Relaxed structures: NpSi2

One point defect at a time was put into NpSi2: Si vacancy; Np vacancy; Si interstitial. The perfect cell has 24 atoms. In each cell the atoms and the lattice relaxed.

A neutral Np vacancy in NpSi2 (C2/c), 24-atom cell, spin-polarized, relaxed in PBEsol:
23
Lattice="-1.9519 1.9519 7.0241 7.7437 -0.0019 -0.0169 -0.0019 7.7437 0.0169" pbc="T T T"
Np 5.796 1.924 -0.008
Np 5.795 5.798 0.037
Si 3.77 3.884 1.149
Si 0.084 3.884 1.154
Si 0.071 7.737 1.163
Si 3.787 7.735 1.159
Si -0.011 1.951 2.343
Si 3.875 1.952 2.343
Si 0.043 5.811 2.379
Si 3.827 5.808 2.379
Np 1.932 3.875 3.547
Np 5.807 3.886 3.504
Np 1.947 7.772 3.52
Np 5.794 7.755 3.477
Si -0.015 1.908 4.645
Si 3.873 1.954 4.664
Si 3.87 5.812 4.681
Si -0.014 5.867 4.662
Si 5.805 1.849 5.858
Si 1.912 1.868 5.866
Si 1.912 5.896 5.878
Si 5.803 5.907 5.871
Np -0.025 3.876 6.987
